Relaxed structures: BAl3Sb2As2

In BAl3Sb2As2, a fraction x of the Al atoms was replaced by In. Every composition used one cell of 16 atoms with 6 of these sites, and the atoms and the lattice relaxed.

BAl2InSb2As2 (P2), relaxed in r2SCAN (VASP):
{"group": "P2", "cell": {"a": 5.756, "b": 5.841, "c": 5.84, "beta": 90.78}, "sites": [["Al", "1a", 0, 0.5187, 0], ["Al", "1b", 0, 0.9788, 0.5], ["As", "2e", 0.2641, 0.722, 0.2822], ["B", "1d", 0.5, 0.5158, 0.5], ["In", "1c", 0.5, 0.9798, 0], ["Sb", "2e", 0.2622, 0.2814, 0.7221]]}

BAl2InSb2As2 (P2), relaxed in PBEsol (VASP):
{"group": "P2", "cell": {"a": 5.743, "b": 5.816, "c": 5.817, "beta": 90.88}, "sites": [["Al", "1a", 0, 0.5194, 0], ["Al", "1b", 0, 0.9782, 0.5], ["As", "2e", 0.2663, 0.7207, 0.2836], ["B", "1d", 0.5, 0.5158, 0.5], ["In", "1c", 0.5, 0.9796, 0], ["Sb", "2e", 0.2633, 0.2828, 0.7208]]}

B2Al3In3Sb4As4 (C2), relaxed in PBEsol (VASP):
{"group": "C2", "cell": {"a": 11.603, "b": 11.755, "c": 8.152, "beta": 134.27}, "sites": [["Al", "2b", 0, 0.2604, 0.5], ["Al", "4c", 0.2488, 0.991, 0.9969], ["As", "4c", 0.2412, 0.3891, 0.719], ["As", "4c", 0.2497, 0.3947, 0.2774], ["B", "4c", 0.2493, 0.492, 0.5016], ["In", "2a", 0, 0.26, 0], ["In", "2a", 0, 0.7607, 0], ["In", "2b", 0, 0.7607, 0.5], ["Sb", "4c", 0.0213, 0.6037, 0.2711], ["Sb", "4c", 0.0225, 0.1086, 0.2804]]}

B2AlIn5Sb4As4 (Imm2), relaxed in PBEsol (VASP):
{"group": "Imm2", "cell": {"a": 8.287, "b": 8.457, "c": 11.921}, "sites": [["Al", "2a", 0, 0, 0.7427], ["As", "4c", 0.2153, 0.5, 0.64], ["As", "4c", 0.2259, 0.5, 0.1441], ["B", "2b", 0, 0.5, 0.2407], ["B", "2b", 0, 0.5, 0.7407], ["In", "2a", 0, 0, 0.2438], ["In", "8e", 0.2497, 0.2506, 0.0102], ["Sb", "4d", 0, 0.273, 0.8539], ["Sb", "4d", 0, 0.2823, 0.3575]]}

BIn3Sb2As2 (Cmm2), relaxed in r2SCAN (VASP):
{"group": "Cmm2", "cell": {"a": 8.434, "b": 8.574, "c": 6.008}, "sites": [["As", "4d", 0.2169, 0.5, 0.2798], ["B", "2b", 0, 0.5, 0.4787], ["In", "2a", 0, 0, 0.4901], ["In", "4c", 0.25, 0.25, 0.0196], ["Sb", "4e", 0, 0.2817, 0.7161]]}

BIn3Sb2As2 (Cmm2), relaxed in PBEsol (VASP):
{"group": "Cmm2", "cell": {"a": 8.378, "b": 8.536, "c": 5.982}, "sites": [["As", "4d", 0.2165, 0.5, 0.2806], ["B", "2b", 0, 0.5, 0.4783], ["In", "2a", 0, 0, 0.4907], ["In", "4c", 0.25, 0.25, 0.02], ["Sb", "4e", 0, 0.2829, 0.7149]]}
